Relaxed structures: Sc2SbTe

Films of Sc2SbTe with (110) faces were cut to different thicknesses. Each has the bulk's composition, and bare surfaces. Indices refer to the conventional cell of the ordered crystal (P4/mmm). On the cubic axes of the simpler crystal in which Sb and Te aren't told apart, (110) is of the type {100}. The in-plane lattice was held at the bulk's, and all atoms relaxed.

The (110) surface of Sc2SbTe (P4/mmm), 5.8 Å film, relaxed in r2SCAN:
8
Lattice="5.8751 0 0 0 5.8816 0 0 0 15.9005" pbc="T T F"
Te 0 0 6.22
Sb 2.938 2.941 6.237
Sc 2.938 0 6.782
Sc 0 2.941 6.776
Sc 0 0 9.124
Sc 2.938 2.941 9.118
Sb 2.938 0 9.664
Te 0 2.941 9.681

The (110) surface of Sc2SbTe (P4/mmm), 5.8 Å film, relaxed in PBEsol:
8
Lattice="5.7945 0 0 0 5.8033 0 0 0 15.9005" pbc="T T F"
Te 0 0 6.221
Sb 2.897 2.902 6.233
Sc 2.897 0 6.803
Sc 0 2.902 6.799
Sc 0 0 9.102
Sc 2.897 2.902 9.097
Sb 2.897 0 9.667
Te 0 2.902 9.68

The (110) surface of Sc2SbTe (P4/mmm), 8.7 Å film, relaxed in r2SCAN:
12
Lattice="5.8751 0 0 0 5.8816 0 0 0 18.801" pbc="T T F"
Te 0 0 6.304
Sb 2.938 2.941 6.311
Sc 2.938 0 6.634
Sc 0 2.941 6.623
Sc 0 0 9.401
Sb 2.938 0 9.401
Te 0 2.941 9.401
Sc 2.938 2.941 9.401
Sc 2.938 0 12.167
Sc 0 2.941 12.178
Te 0 0 12.497
Sb 2.938 2.941 12.49

The (110) surface of Sc2SbTe (P4/mmm), 8.7 Å film, relaxed in PBEsol:
12
Lattice="5.7945 0 0 0 5.8033 0 0 0 18.801" pbc="T T F"
Te 0 0 6.344
Sb 2.897 2.902 6.347
Sc 2.897 0 6.658
Sc 0 2.902 6.655
Sc 0 0 9.401
Sb 2.897 0 9.401
Te 0 2.902 9.401
Sc 2.897 2.902 9.401
Sc 2.897 0 12.143
Sc 0 2.902 12.146
Te 0 0 12.457
Sb 2.897 2.902 12.454

The (110) surface of Sc2SbTe (P4/mmm), 11.6 Å film, relaxed in r2SCAN:
16
Lattice="5.8751 0 0 0 5.8816 0 0 0 21.7016" pbc="T T F"
Te 0 0 6.234
Sb 2.938 2.941 6.258
Sc 2.938 0 6.698
Sc 0 2.941 6.679
Sc 0 0 9.22
Sc 2.938 2.941 9.262
Sb 2.938 0 9.493
Te 0 2.941 9.5
Te 0 0 12.202
Sb 2.938 2.941 12.209
Sc 2.938 0 12.439
Sc 0 2.941 12.482
Sc 0 0 15.022
Sc 2.938 2.941 15.004
Sb 2.938 0 15.444
Te 0 2.941 15.467

The (110) surface of Sc2SbTe (P4/mmm), 11.6 Å film, relaxed in PBEsol:
16
Lattice="5.7945 0 0 0 5.8033 0 0 0 21.7016" pbc="T T F"
Te 0 0 6.263
Sb 2.897 2.902 6.29
Sc 2.897 0 6.757
Sc 0 2.902 6.751
Sc 0 0 9.207
Sc 2.897 2.902 9.251
Sb 2.897 0 9.536
Te 0 2.902 9.551
Te 0 0 12.151
Sb 2.897 2.902 12.165
Sc 2.897 0 12.451
Sc 0 2.902 12.495
Sc 2.897 2.902 14.945
Sc 0 0 14.951
Sb 2.897 0 15.411
Te 0 2.902 15.439

The (110) surface of Sc2SbTe (P4/mmm), 14.5 Å film, relaxed in r2SCAN:
20
Lattice="5.8751 0 0 0 5.8816 0 0 0 24.6021" pbc="T T F"
Te 0 0 6.188
Sb 2.938 2.941 6.246
Sc 2.938 0 6.617
Sc 0 2.941 6.599
Sc 0 0 9.188
Sc 2.938 2.941 9.282
Sb 2.938 0 9.409
Te 0 2.941 9.412
Te 0 0 12.301
Sc 2.938 0 12.301
Sc 0 2.941 12.301
Sb 2.938 2.941 12.301
Sb 2.938 0 15.193
Te 0 2.941 15.19
Sc 2.938 2.941 15.32
Sc 0 0 15.414
Sc 2.938 0 17.985
Sc 0 2.941 18.003
Te 0 0 18.414
Sb 2.938 2.941 18.356

The (110) surface of Sc2SbTe (P4/mmm), 14.5 Å film, relaxed in PBEsol:
20
Lattice="5.7945 0 0 0 5.8033 0 0 0 24.6021" pbc="T T F"
Te 0 0 6.257
Sb 2.897 2.902 6.311
Sc 2.897 0 6.683
Sc 0 2.902 6.674
Sc 0 0 9.231
Sc 2.897 2.902 9.316
Sb 2.897 0 9.452
Te 0 2.902 9.456
Te 0 0 12.301
Sc 2.897 0 12.301
Sc 0 2.902 12.301
Sb 2.897 2.902 12.301
Te 0 2.902 15.146
Sb 2.897 0 15.15
Sc 2.897 2.902 15.286
Sc 0 0 15.371
Sc 2.897 0 17.919
Sc 0 2.902 17.928
Te 0 0 18.345
Sb 2.897 2.902 18.291
